Relaxed structures: MnPS3

In MnPS3, every Mn atom was replaced by Fe, Co or Ni. Each began in the structure of MnPS3, and the atoms and the lattice relaxed within its symmetry.

CoPS3 (C2/m), relaxed in r2SCAN+rVV10 (VASP):
{"group": "C2/m", "cell": {"a": 5.733, "b": 9.92, "c": 6.414, "beta": 107.22}, "sites": [["Co", "4g", 0, 0.3331, 0], ["P", "4i", 0.0601, 0, 0.1786], ["S", "4i", 0.2201, 0.5, 0.2295], ["S", "8j", 0.2453, 0.3219, 0.7709]]}

NiPS3 (C2/m), spin-polarized, relaxed in r2SCAN+rVV10 (VASP):
{"group": "C2/m", "cell": {"a": 5.799, "b": 10.046, "c": 6.625, "beta": 106.96}, "sites": [["Ni", "4g", 0, 0.333, 0], ["P", "4i", 0.0577, 0, 0.1705], ["S", "4i", 0.2392, 0.5, 0.2407], ["S", "8j", 0.2486, 0.3293, 0.7591]]}
